Relaxed structures: CuGaSSe

Films of CuGaSSe with (010) faces were cut to different thicknesses. Each has the bulk's composition, and bare surfaces. Indices refer to the conventional cell of the ordered crystal (Cc). On the tetragonal axes of the simpler crystal in which Cu and Ga aren't told apart, (010) is of the type {110}. The in-plane lattice was held at the bulk's, and all atoms relaxed.

The (010) surface of CuGaSSe (Cc), 3.8 Å film, relaxed in PBEsol (VASP):
8
Lattice="6.6329 0 0 -2.1482 6.2296 0 0 0 15.0075" pbc="T T F"
S -0.189 1.511 6.236
Se 1.735 4.53 6.496
Ga 3.616 5.842 7.153
Cu 1.612 2.133 7.314
Cu 4.928 2.133 7.693
Ga 0.3 5.842 7.854
Se 5.052 4.53 8.511
S 3.127 1.511 8.771

The (010) surface of CuGaSSe (Cc), 7.7 Å film, relaxed in PBEsol (VASP):
16
Lattice="6.6329 0 0 -2.1482 6.2296 0 0 0 18.8462" pbc="T T F"
S -0.43 1.592 6.234
Se 1.711 4.679 6.452
Cu 1.41 2.394 7.101
Ga 3.715 5.836 7.069
Cu 5.125 2.059 8.157
S 2.898 1.522 8.477
Se 5.068 4.516 8.544
Ga 0.684 5.434 8.488
Se 6.142 1.401 10.302
Ga 1.758 2.319 10.358
S 1.824 4.637 10.369
Cu 4.051 5.174 10.689
Cu 0.336 5.509 11.745
Ga 4.789 2.722 11.777
Se 2.785 1.564 12.394
S -1.504 4.707 12.612

The (010) surface of CuGaSSe (Cc), 11.5 Å film, relaxed in PBEsol (VASP):
24
Lattice="6.6329 0 0 -2.1482 6.2296 0 0 0 22.685" pbc="T T F"
S -0.434 1.614 6.236
Se 1.678 4.69 6.468
Cu 1.401 2.4 7.13
Ga 3.68 5.857 7.057
Cu 5.108 2.094 8.141
S 2.905 1.531 8.494
Se 5.03 4.531 8.507
Ga 0.638 5.441 8.496
Se -0.478 1.519 10.299
Ga 1.799 2.361 10.364
S 1.736 4.669 10.395
Cu 3.892 5.342 10.474
Cu 0.575 5.342 12.211
Ga 5.116 2.361 12.321
S -1.581 4.669 12.29
Se 2.838 1.519 12.386
S -0.411 1.531 14.191
Se 1.714 4.531 14.178
Ga 3.954 5.441 14.189
Cu 1.791 2.094 14.544
Cu 4.718 2.4 15.555
Ga 0.364 5.857 15.628
Se 4.994 4.69 16.217
S 2.882 1.614 16.449
